Trigonal CaGa2SnO6 from first principles

This crystal was modelled from CaB2SnO6 (R-3) by replacing B by Ga.

r2SCAN: meta-GGA DFT (our DFT code), gave the structure
G0W0@r2SCAN: many-body GW (VASP), at the r2SCAN geometry
PBEsol: plane-wave DFT (our DFT code), relaxed for itself
SevenNet-0: machine-learned potential, relaxed for itself

Computing times, on virtual CPUs of a shared Intel Xeon server
Method | k-points | One run
r2SCAN (our DFT code) | 6×6×6 | 65 s on 1 CPU
PBEsol (our DFT code) | 6×6×6 | 46 s on 1 CPU
r2SCAN+D3(BJ)-ATM (our DFT code) | 6×6×6 | 82 s on 1 CPU
HISS (our DFT code) | 3×3×3 | 93 s on 4 CPUs
HSE06 (VASP) | 3×3×3 | not given
G0W0@r2SCAN (VASP) | 4×4×4 | not given
evGW0@PBEsol (VASP) | 3×3×3 | not given
G0W0+BSE (VASP) | 5×5×5 | not given
SevenNet-0 | n/a | under 1 s on 1 CPU
One run is the wall time to compute the 10-atom cell from scratch, at fixed geometry with those k-points, plus any analysis of its bands, orbitals and charges, which differs between methods. Semilocal runs correct the energies, forces and stresses of HISS (our DFT code) and HSE06 (VASP) for a coarse k-mesh, and a single run's time leaves them out. The time of a method with +BSE in its name includes its semilocal bands and screening, but not the run whose gap it borrows.

An atom moved by 0.9 Å as the cell relaxed, so its bonds may not be those that it was built with. The G0W0@r2SCAN gap is rough, as its basis and k-mesh aren't fully converged.

Trigonal, R-3 (No. 148, hexagonal axes), with a = 5.201 Å, c = 16.562 Å
Ga 6c (0, 0, 0.1823)
O 18f (0.3192, 0.0028, 0.1033)
Ca 3a (0, 0, 0)
Sn 3b (0, 0, 1/2)

Sn has 6 O at 2.07 Å.

At 0 K, r2SCAN finds no imaginary vibration at the zone centre.

Band gap (eV): r2SCAN gives 3.95, G0W0@r2SCAN gives 5.42, PBEsol gives 3.25
Formation energy (eV/atom): r2SCAN gives −2.253, PBEsol gives −2.121, SevenNet-0 gives −2.075
Volume per atom (Å³): r2SCAN gives 12.93, PBEsol gives 12.93, SevenNet-0 gives 13.40
Mean static permittivity: r2SCAN gives 10.2, PBEsol gives 10.9
Bulk modulus (GPa): PBEsol gives 114, SevenNet-0 gives 106
Harmonic-mean electron mass (m_e): r2SCAN gives 0.358, PBEsol gives 0.345
Mean electronic permittivity: r2SCAN gives 3.33, PBEsol gives 3.62
Shear modulus (GPa): PBEsol gives 59, SevenNet-0 gives 49
Debye temperature from elasticity (K): PBEsol gives 484, SevenNet-0 gives 444

In r2SCAN the gap is indirect. The self-consistent evGW0@PBEsol in the program VASP gives a band gap of 5.51 eV. Excitons were added by the Bethe-Salpeter equation (G0W0+BSE, in VASP), on PBEsol bands moved rigidly to the gap of G0W0@r2SCAN. The equation's k-mesh and limited bands can put its refractive index 5% off, or 10% near the absorption edge. Too narrow a borrowed gap puts the excitons too low by as much, and an index too high. In G0W0+BSE, the mean refractive index at 589 nm is 1.92.